Ti2Ni2GeSi3 (Pm)

The starting structure is that of NiSi (Pnma), with 1/4 of the Si replaced by Ge and 1/2 of the Ni replaced by Ti in one ordered arrangement.

VASP relaxed the cell in PBE, with PBE PAW potentials (Si, Ti_sv, Ni, Ge_d), a 500 eV cutoff, Gaussian smearing of 0.1 eV. A copy was also relaxed with the machine-learned potential PET-OMat-S.

Computing times, on virtual CPUs of a shared server
Method | k-points | One run
PBE (VASP) | 6×12×5 | 2.7 min on 2 CPUs
r2SCAN (VASP) | 6×12×5 | 3.2 min on 6 CPUs
PET-OMat-S | n/a | under 1 s on 1 CPU
One run is the wall time to compute the 8-atom cell from scratch, at fixed geometry with those k-points, plus any analysis of its bands, orbitals and charges, which differs between methods.

The density of states is a broadened average over interpolated bands, and can be 20% or more from the value at the Fermi level itself. The properties listed below are for a state with no moment on Ni.

data_Ti2Ni2GeSi3
_symmetry_space_group_name_H-M 'Pm'
_symmetry_Int_Tables_number 6
_cell_length_a 5.911
_cell_length_b 2.904
_cell_length_c 6.576
_cell_angle_alpha 90
_cell_angle_beta 90.42
_cell_angle_gamma 90
loop_
_atom_site_label
_atom_site_fract_x
_atom_site_fract_y
_atom_site_fract_z
Si1 0.8218 0.5 0.5747
Si2 0.1797 0 0.4887
Si3 0.6806 0 0.0184
Ti1 0.4983 0.5 0.3088
Ti2 0.995 0.5 0.1978
Ni1 0.5185 0 0.6775
Ni2 0.9923 0 0.8124
Ge1 0.3138 0.5 0.9216

At 0 K, local-orbital LDA in the program CP2K finds it unstable, with imaginary vibration at the zone centre (down to 44i cm⁻¹).

Formation energy (eV/atom): PBE gives −0.416, PET-OMat-S gives −0.410
Volume per atom (Å³): PBE gives 14.11, PET-OMat-S gives 14.08
Density of states at E_F (states/eV per atom): PBE gives 0.63
Highest phonon at Γ (cm⁻¹): PET-OMat-S gives 378

It has no band gap in PBE, and the states at the Fermi level are mainly Ti d and Ni d.